Eu3RhZn10 (Pmmm)

The starting structure is that of Nd3NiGa10 (Pmmm), with Nd replaced by Eu, Ni replaced by Rh, and Ga replaced by Zn.

VASP relaxed the atoms and the lattice in PBE+U, with PBE PAW potentials (Zn, Rh_pv, Eu), a 520 eV cutoff, Gaussian smearing of 0.1 eV, U = 6 eV on Eu f and 6×6×2 k-points along the computed cell's own vectors. The spins are collinear and spin–orbit coupling is left out, so no moment has an orbital part. An atom's moment is the part within a sphere round it, so the atoms' moments needn't add up to the cell's.

Computing times, on virtual CPUs of a shared Intel Xeon server
Method | k-points | Work | Runs | Total CPU time
PBE+U (VASP) | 6×6×2 | 1 cell of 14 atoms, relaxed | 7 | 140 h
A total includes any relaxation, mostly from another method's geometry, and further runs for band edges, spin states, other properties or references, whose cells and meshes can differ.

The PBE+U formation energy is against the pure elements, each relaxed by the same method, and has no fitted corrections. In a test on known compounds, such values lay typically 0.05 eV per atom from measured enthalpies, and over 0.18 in one case of ten. It doesn't show whether the crystal is stable against other compounds.

Property | Method and value
Net spin moment of the 14-atom cell | PBE+U gives 21.96 μB
Formation energy | PBE+U gives −0.220 eV/atom
Volume | PBE+U gives 21.54 Å³ per atom

In PBE+U the state given has parallel spins, and no gap or one of under 0.1 eV. Its spins started with sizes of 7 μB on Eu. The crystal was relaxed from a start with parallel spins. No other order was tried, so the true one is left open. The relaxation kept the symmetry of the atoms and their starting spins. Any distortions of under 0.02 Å were then averaged out.

The crystal is orthorhombic (Pmmm). Its 14-atom cell in JSON:
{"lattice_angstrom": [[4.4399, 0.0, 0.0], [0.0, 4.2297, 0.0], [0.0, 0.0, 16.0585]], "species": ["Zn", "Zn", "Zn", "Zn", "Zn", "Zn", "Zn", "Zn", "Zn", "Zn", "Rh", "Eu", "Eu", "Eu"], "fractional": [[0.5, 0.5, 0.1801], [0.5, 0.5, 0.8199], [0.5, 0.5, 0.3395], [0.5, 0.5, 0.6605], [0.0, 0.5, 0.4183], [0.0, 0.5, 0.5817], [0.0, 0.5, 0.0875], [0.0, 0.5, 0.9125], [0.5, 0.0, 0.0827], [0.5, 0.0, 0.9173], [0.0, 0.0, 0.0], [0.5, 0.0, 0.5], [0.0, 0.0, 0.2501], [0.0, 0.0, 0.7499]]}

Spin moments in μB, in the same order of atoms:
PBE+U: 0.01 0.01 0.01 0.01 0.02 0.02 0.00 0.00 0.00 0.00 0.01 6.76 6.74 6.74